Relaxed structures: Al3B5N6Sb2

In Al3B5N6Sb2, every Al atom was replaced by Ga or In. Each began in the structure of Al3B5N6Sb2, and the atoms and the lattice relaxed within its symmetry.

Al3B5N6Sb2 (Pm), unstable to distortion according to a learned potential, relaxed in rev-vdW-DF2 (VASP):
{"group": "Pm", "cell": {"a": 5.042, "b": 6.089, "c": 6.799, "beta": 91.28}, "sites": [["Al", "1a", 0.4894, 0, 0.2601], ["Al", "1a", 0.6774, 0, 0.758], ["Al", "1b", 0.0383, 0.5, 0.4269], ["B", "1a", 0.9582, 0, 0.0784], ["B", "1a", 0.9811, 0, 0.4385], ["B", "1b", 0.366, 0.5, 0.8513], ["B", "1b", 0.507, 0.5, 0.224], ["B", "1b", 0.9938, 0.5, 0.047], ["N", "1a", 0.1243, 0, 0.2513], ["N", "1a", 0.6891, 0, 0.0387], ["N", "1a", 0.7085, 0, 0.4752], ["N", "1b", 0.2941, 0.5, 0.0476], ["N", "1b", 0.3921, 0.5, 0.4073], ["N", "1b", 0.8126, 0.5, 0.2043], ["Sb", "1a", 0.1915, 0, 0.7446], ["Sb", "1b", 0.7765, 0.5, 0.7467]]}

Ga3B5N6Sb2 (Pm), unstable to distortion according to a learned potential, relaxed in rev-vdW-DF2 (VASP) (doubtful: the cells may differ in a second way, such as a distortion that only some of them made, so their differences needn't come from the stated change):
{"group": "Pm", "cell": {"a": 5.056, "b": 6.114, "c": 6.918, "beta": 90.49}, "sites": [["B", "1a", 0.0407, 0, 0.0648], ["B", "1a", 0.0499, 0, 0.4245], ["B", "1b", 0.3075, 0.5, 0.8677], ["B", "1b", 0.4369, 0.5, 0.2347], ["B", "1b", 0.933, 0.5, 0.0591], ["Ga", "1a", 0.5586, 0, 0.2443], ["Ga", "1a", 0.703, 0, 0.7432], ["Ga", "1b", 0.9712, 0.5, 0.4379], ["N", "1a", 0.1896, 0, 0.2424], ["N", "1a", 0.7709, 0, 0.0262], ["N", "1a", 0.7777, 0, 0.46], ["N", "1b", 0.2319, 0.5, 0.062], ["N", "1b", 0.3352, 0.5, 0.4208], ["N", "1b", 0.7427, 0.5, 0.209], ["Sb", "1a", 0.2253, 0, 0.7431], ["Sb", "1b", 0.7261, 0.5, 0.7601]]}

Ga3B5N6Sb2 (Pm), held on the lattice of Al3B5N6Sb2, relaxed in r2SCAN+rVV10 (VASP) (doubtful: a control may not isolate what it is meant to, or may not be quite as described):
{"group": "Pm", "cell": {"a": 5.026, "b": 6.21, "c": 6.751, "beta": 90.93}, "sites": [["B", "1a", 0.9661, 0, 0.022], ["B", "1a", 0.9702, 0, 0.3878], ["B", "1b", 0.0607, 0.5, 0.1066], ["B", "1b", 0.2863, 0.5, 0.9206], ["B", "1b", 0.5668, 0.5, 0.2774], ["Ga", "1a", 0.4817, 0, 0.2049], ["Ga", "1a", 0.6273, 0, 0.705], ["Ga", "1b", 0.0734, 0.5, 0.5011], ["N", "1a", 0.1151, 0, 0.2044], ["N", "1a", 0.6946, 0, 0.9867], ["N", "1a", 0.6982, 0, 0.4239], ["N", "1b", 0.3536, 0.5, 0.1207], ["N", "1b", 0.4415, 0.5, 0.4629], ["N", "1b", 0.8595, 0.5, 0.2506], ["Sb", "1a", 0.1549, 0, 0.7001], ["Sb", "1b", 0.65, 0.5, 0.7253]]}

Ga3B5N6Sb2 (Pm), held on the lattice of Al3B5N6Sb2, relaxed in rev-vdW-DF2 (VASP) (doubtful: a control may not isolate what it is meant to, or may not be quite as described):
{"group": "Pm", "cell": {"a": 5.045, "b": 6.088, "c": 6.797, "beta": 91.22}, "sites": [["B", "1a", 0.9671, 0, 0.0272], ["B", "1a", 0.973, 0, 0.391], ["B", "1b", 0.0572, 0.5, 0.1035], ["B", "1b", 0.2798, 0.5, 0.9168], ["B", "1b", 0.5658, 0.5, 0.2731], ["Ga", "1a", 0.4834, 0, 0.2075], ["Ga", "1a", 0.6285, 0, 0.7069], ["Ga", "1b", 0.0746, 0.5, 0.4976], ["N", "1a", 0.1166, 0, 0.2086], ["N", "1a", 0.6961, 0, 0.9901], ["N", "1a", 0.7014, 0, 0.4258], ["N", "1b", 0.3512, 0.5, 0.1165], ["N", "1b", 0.4435, 0.5, 0.4589], ["N", "1b", 0.8577, 0.5, 0.2463], ["Sb", "1a", 0.1543, 0, 0.7051], ["Sb", "1b", 0.6498, 0.5, 0.7251]]}
